Relaxed structures: Na2ThF6

Films of Na2ThF6 with (10-10) faces were cut to different thicknesses. Each has the bulk's composition, and bare surfaces. Indices refer to the conventional cell of the ordered crystal (P-62m). The in-plane lattice was held at the bulk's, and all atoms relaxed.

The (10-10) surface of Na2ThF6 (P-62m), 5.2 Å film, relaxed in r2SCAN:
9
Lattice="5.9472 0 0 0 3.822 0 0 0 16.9146" pbc="T T F"
F 1.581 0 6.644
Na 0.13 1.911 6.842
F 3.797 1.911 7.123
Th 2.976 0 8.457
F 5.267 0 8.457
F 1.557 1.911 8.457
F 3.797 1.911 9.792
Na 0.13 1.911 10.072
F 1.581 0 10.271

The (10-10) surface of Na2ThF6 (P-62m), 5.2 Å film, relaxed in PBEsol:
9
Lattice="5.9865 0 0 0 3.7996 0 0 0 16.9146" pbc="T T F"
F 1.607 0 6.655
Na 0.129 1.9 6.853
F 3.813 1.9 7.129
Th 2.997 0 8.457
F 5.28 0 8.457
F 1.58 1.9 8.457
F 3.813 1.9 9.786
Na 0.129 1.9 10.061
F 1.607 0 10.26

The (10-10) surface of Na2ThF6 (P-62m), 10.4 Å film, relaxed in r2SCAN:
18
Lattice="5.9472 0 0 0 3.822 0 0 0 22.0992" pbc="T T F"
F 1.508 0 6.669
Na 0.052 1.911 6.963
F 3.645 1.911 7.045
F 5.22 0 8.224
Th 2.962 0 8.388
F 1.479 1.911 8.644
F 3.858 1.911 9.651
Na 0.031 1.911 10.369
F 2.06 0 10.505
F 5.033 0 11.594
Na 3.005 1.911 11.73
F 0.884 1.911 12.448
F 4.453 1.911 13.455
Th 5.936 0 13.711
F 2.247 0 13.875
F 0.671 1.911 15.054
Na 3.025 1.911 15.136
F 4.482 0 15.43

The (10-10) surface of Na2ThF6 (P-62m), 10.4 Å film, relaxed in PBEsol:
18
Lattice="5.9865 0 0 0 3.7996 0 0 0 22.0992" pbc="T T F"
F 1.52 0 6.668
Na 0.048 1.9 6.96
F 3.633 1.9 7.026
F 5.221 0 8.164
Th 2.981 0 8.364
F 1.499 1.9 8.648
F 3.897 1.9 9.618
Na 0.037 1.9 10.388
F 2.117 0 10.484
F 5.111 0 11.615
Na 3.03 1.9 11.712
F 0.903 1.9 12.481
F 4.492 1.9 13.452
Th 5.974 0 13.735
F 2.228 0 13.936
F 0.64 1.9 15.074
Na 3.041 1.9 15.139
F 4.513 0 15.431

The (10-10) surface of Na2ThF6 (P-62m), 15.6 Å film, relaxed in r2SCAN:
27
Lattice="5.9472 0 0 0 3.822 0 0 0 27.2837" pbc="T T F"
F 1.485 0 6.689
Na 0.035 1.911 6.959
F 3.657 1.911 7.095
F 5.203 0 8.337
Th 2.928 0 8.434
F 1.457 1.911 8.618
F 3.779 1.911 9.723
Na 5.937 1.911 10.287
F 1.936 0 10.49
F 4.915 0 11.646
Na 3.032 1.911 11.879
F 0.827 1.911 12.349
Th 0.078 0 13.642
F 2.344 0 13.642
F 4.507 1.911 13.642
F 0.827 1.911 14.935
Na 3.032 1.911 15.404
F 4.915 0 15.637
F 1.936 0 16.794
Na 5.937 1.911 16.997
F 3.779 1.911 17.561
F 1.457 1.911 18.666
Th 2.928 0 18.85
F 5.203 0 18.947
F 3.657 1.911 20.188
Na 0.035 1.911 20.324
F 1.485 0 20.594

The (10-10) surface of Na2ThF6 (P-62m), 15.6 Å film, relaxed in PBEsol:
27
Lattice="5.9865 0 0 0 3.7996 0 0 0 27.2837" pbc="T T F"
F 1.498 0 6.67
Na 0.025 1.9 6.942
F 3.651 1.9 7.061
F 5.206 0 8.273
Th 2.945 0 8.393
F 1.473 1.9 8.598
F 3.81 1.9 9.678
Na 5.978 1.9 10.275
F 1.982 0 10.449
F 4.973 0 11.655
Na 3.054 1.9 11.857
F 0.832 1.9 12.35
Th 0.084 0 13.642
F 2.332 0 13.642
F 4.553 1.9 13.642
F 0.832 1.9 14.933
Na 3.054 1.9 15.426
F 4.973 0 15.629
F 1.982 0 16.835
Na 5.978 1.9 17.009
F 3.81 1.9 17.606
F 1.473 1.9 18.685
Th 2.945 0 18.89
F 5.206 0 19.011
F 3.651 1.9 20.223
Na 0.025 1.9 20.341
F 1.498 0 20.614

The (10-10) surface of Na2ThF6 (P-62m), 20.7 Å film, relaxed in r2SCAN:
36
Lattice="5.9472 0 0 0 3.822 0 0 0 32.4682" pbc="T T F"
F 1.485 0 6.698
Na 0.031 1.911 6.978
F 3.642 1.911 7.09
F 5.201 0 8.306
Th 2.932 0 8.432
F 1.456 1.911 8.646
F 3.801 1.911 9.708
Na 5.944 1.911 10.336
F 1.98 0 10.516
F 4.952 0 11.631
Na 3.012 1.911 11.833
F 0.842 1.911 12.405
F 4.469 1.911 13.577
Th 0.031 0 13.68
F 2.299 0 13.755
F 0.726 1.911 15.006
Na 2.993 1.911 15.308
F 4.753 0 15.582
F 1.779 0 16.886
Na 0.02 1.911 17.16
F 3.7 1.911 17.463
F 5.272 0 18.713
Th 3.005 0 18.788
F 1.496 1.911 18.892
F 3.816 1.911 20.064
Na 0.038 1.911 20.636
F 1.979 0 20.837
F 4.954 0 21.953
Na 2.971 1.911 22.133
F 0.828 1.911 22.76
F 4.43 1.911 23.822
Th 5.906 0 24.037
F 2.227 0 24.162
F 0.668 1.911 25.378
Na 3.005 1.911 25.49
F 4.458 0 25.77

The (10-10) surface of Na2ThF6 (P-62m), 20.7 Å film, relaxed in PBEsol:
36
Lattice="5.9865 0 0 0 3.7996 0 0 0 32.4682" pbc="T T F"
F 1.503 0 6.657
Na 0.03 1.9 6.94
F 3.637 1.9 7.031
F 5.209 0 8.209
Th 2.957 0 8.367
F 1.479 1.9 8.61
F 3.844 1.9 9.635
Na 0.006 1.9 10.312
F 2.044 0 10.457
F 5.028 0 11.607
Na 3.032 1.9 11.773
F 0.857 1.9 12.398
F 4.505 1.9 13.53
Th 0.025 0 13.663
F 2.274 0 13.77
F 0.699 1.9 14.996
Na 3.005 1.9 15.283
F 4.763 0 15.531
F 1.77 0 16.938
Na 0.012 1.9 17.186
F 3.693 1.9 17.472
F 5.268 0 18.698
Th 3.018 0 18.805
F 1.512 1.9 18.938
F 3.85 1.9 20.07
Na 0.039 1.9 20.696
F 2.035 0 20.862
F 5.038 0 22.011
Na 2.999 1.9 22.156
F 0.851 1.9 22.833
F 4.472 1.9 23.858
Th 5.95 0 24.101
F 2.216 0 24.259
F 0.644 1.9 25.437
Na 3.023 1.9 25.529
F 4.497 0 25.811
